Relaxed structures: SrZnGa2

Films of SrZnGa2 were cut with (001), (010) or (110) faces. Each has the bulk's composition, and bare surfaces. Indices refer to the conventional cell of the ordered crystal (Cmcm). The in-plane lattice was held at the bulk's, and all atoms relaxed.

SrZnGa2 (Cmcm), relaxed in PBEsol:
{"group": "Cmcm", "cell": {"a": 4.636, "b": 10.577, "c": 6.711}, "sites": [["Ga", "8f", 0, 0.3779, 0.5568], ["Sr", "4c", 0, 0.0947, 0.75], ["Zn", "4c", 0, 0.206, 0.25]]}

SrZnGa2 (Cmcm), relaxed in r2SCAN+D3(BJ):
{"group": "Cmcm", "cell": {"a": 4.681, "b": 10.592, "c": 6.688}, "sites": [["Ga", "8f", 0, 0.3797, 0.558], ["Sr", "4c", 0, 0.0962, 0.75], ["Zn", "4c", 0, 0.2072, 0.25]]}

The (001) surface of SrZnGa2 (Cmcm), 10.1 Å film, relaxed in r2SCAN:
12
Lattice="5.8388 -0.0338 0 -1.8803 4.326 0 0 0 22.3246" pbc="T T F"
Ga 0.188 2.653 6.571
Sr 3.093 3.916 7.363
Zn 2 0.869 7.995
Ga 0.315 2.709 9.118
Ga 3.758 1.633 9.83
Sr 0.837 0.364 11.162
Zn 1.883 3.39 11.162
Ga 3.758 1.633 12.494
Ga 0.315 2.709 13.207
Zn 2 0.869 14.33
Sr 3.093 3.916 14.962
Ga 0.188 2.653 15.753

The (001) surface of SrZnGa2 (Cmcm), 10.1 Å film, relaxed in PBEsol:
12
Lattice="5.7745 -0.0174 0 -1.8479 4.2514 0 0 0 22.3246" pbc="T T F"
Ga 0.184 2.607 6.588
Sr 3.058 3.856 7.421
Zn 1.963 0.853 7.977
Ga 0.344 2.677 9.147
Ga 3.713 1.614 9.828
Sr 0.838 0.364 11.162
Zn 1.905 3.355 11.162
Ga 3.713 1.614 12.496
Ga 0.344 2.677 13.177
Zn 1.963 0.853 14.348
Sr 3.058 3.856 14.904
Ga 0.184 2.607 15.736

The (001) surface of SrZnGa2 (Cmcm), 10.1 Å film, relaxed in r2SCAN+D3(BJ):
12
Lattice="5.7896 -0.0355 0 -1.8659 4.2929 0 0 0 22.3246" pbc="T T F"
Ga 0.185 2.632 6.568
Sr 3.067 3.885 7.364
Zn 1.983 0.862 8.006
Ga 0.305 2.685 9.118
Ga 3.725 1.619 9.837
Sr 0.836 0.363 11.162
Zn 1.873 3.366 11.162
Ga 3.725 1.619 12.487
Ga 0.305 2.685 13.207
Zn 1.983 0.862 14.319
Sr 3.067 3.885 14.96
Ga 0.185 2.632 15.757

The (010) surface of SrZnGa2 (Cmcm), 10.6 Å film, relaxed in r2SCAN:
16
Lattice="6.7361 0 0 0 4.7169 0 0 0 21.6324" pbc="T T F"
Sr 5.052 0 6.111
Ga 0.433 2.358 6.852
Ga 2.935 2.358 6.852
Zn 1.684 0 7.631
Zn 5.052 2.358 8.485
Ga 3.755 0 9.289
Ga 6.349 0 9.289
Sr 1.684 2.358 9.978
Sr 5.052 2.358 11.655
Ga 0.387 0 12.343
Ga 2.981 0 12.343
Zn 1.684 2.358 13.147
Zn 5.052 0 14.001
Ga 3.801 2.358 14.78
Ga 6.303 2.358 14.78
Sr 1.684 0 15.521

The (010) surface of SrZnGa2 (Cmcm), 10.6 Å film, relaxed in PBEsol:
16
Lattice="6.7115 0 0 0 4.6356 0 0 0 21.6324" pbc="T T F"
Sr 5.034 0 6.166
Ga 0.415 2.318 6.908
Ga 2.941 2.318 6.908
Zn 1.678 0 7.624
Zn 5.034 2.318 8.529
Ga 3.729 0 9.302
Ga 6.338 0 9.302
Sr 1.678 2.318 9.997
Sr 5.034 2.318 11.635
Ga 0.374 0 12.331
Ga 2.982 0 12.331
Zn 1.678 2.318 13.104
Zn 5.034 0 14.008
Ga 3.771 2.318 14.725
Ga 6.296 2.318 14.725
Sr 1.678 0 15.467

The (010) surface of SrZnGa2 (Cmcm), 10.6 Å film, relaxed in r2SCAN+D3(BJ):
16
Lattice="6.687 0 0 0 4.6808 0 0 0 21.6324" pbc="T T F"
Sr 5.015 0 6.121
Ga 0.425 2.34 6.873
Ga 2.918 2.34 6.873
Zn 1.672 0 7.651
Zn 5.015 2.34 8.512
Ga 3.726 0 9.311
Ga 6.305 0 9.311
Sr 1.672 2.34 9.983
Sr 5.015 2.34 11.649
Ga 0.382 0 12.322
Ga 2.961 0 12.322
Zn 1.672 2.34 13.12
Zn 5.015 0 13.982
Ga 3.769 2.34 14.76
Ga 6.262 2.34 14.76
Sr 1.672 0 15.511

The (110) surface of SrZnGa2 (Cmcm), 8.5 Å film, relaxed in r2SCAN:
16
Lattice="6.7361 0 0 0 5.8387 0 0 0 20.6709" pbc="T T F"
Sr 5.052 1.059 6.465
Zn 1.684 2.252 7.099
Ga 3.766 3.813 7.559
Ga 6.338 3.813 7.559
Ga 0.414 0.271 8.676
Ga 2.954 0.271 8.676
Zn 5.052 1.941 9.422
Sr 1.684 3.082 10.004
Sr 5.052 4.884 10.667
Zn 1.684 0.186 11.248
Ga 3.783 1.856 11.995
Ga 6.322 1.856 11.995
Ga 0.398 4.153 13.112
Ga 2.97 4.153 13.112
Zn 5.052 5.714 13.571
Sr 1.684 1.069 14.205

The (110) surface of SrZnGa2 (Cmcm), 8.5 Å film, relaxed in PBEsol:
16
Lattice="6.7115 0 0 0 5.7745 0 0 0 20.6709" pbc="T T F"
Sr 5.034 1.027 6.5
Zn 1.678 2.173 7.13
Ga 3.742 3.751 7.587
Ga 6.325 3.751 7.587
Ga 0.401 0.273 8.706
Ga 2.954 0.273 8.706
Zn 5.034 1.928 9.436
Sr 1.678 3.058 9.999
Sr 5.034 4.821 10.672
Zn 1.678 0.177 11.235
Ga 3.757 1.831 11.964
Ga 6.31 1.831 11.964
Ga 0.386 4.127 13.084
Ga 2.97 4.127 13.084
Zn 5.034 5.706 13.541
Sr 1.678 1.077 14.17

The (110) surface of SrZnGa2 (Cmcm), 8.5 Å film, relaxed in r2SCAN+D3(BJ):
16
Lattice="6.687 0 0 0 5.7895 0 0 0 20.6709" pbc="T T F"
Sr 5.015 1.041 6.453
Zn 1.672 2.216 7.105
Ga 3.734 3.778 7.562
Ga 6.296 3.778 7.562
Ga 0.407 0.27 8.679
Ga 2.936 0.27 8.679
Zn 5.015 1.926 9.414
Sr 1.672 3.057 10.002
Sr 5.015 4.842 10.669
Zn 1.672 0.184 11.257
Ga 3.751 1.84 11.992
Ga 6.28 1.84 11.992
Ga 0.391 4.121 13.109
Ga 2.953 4.121 13.109
Zn 5.015 5.683 13.566
Sr 1.672 1.069 14.218
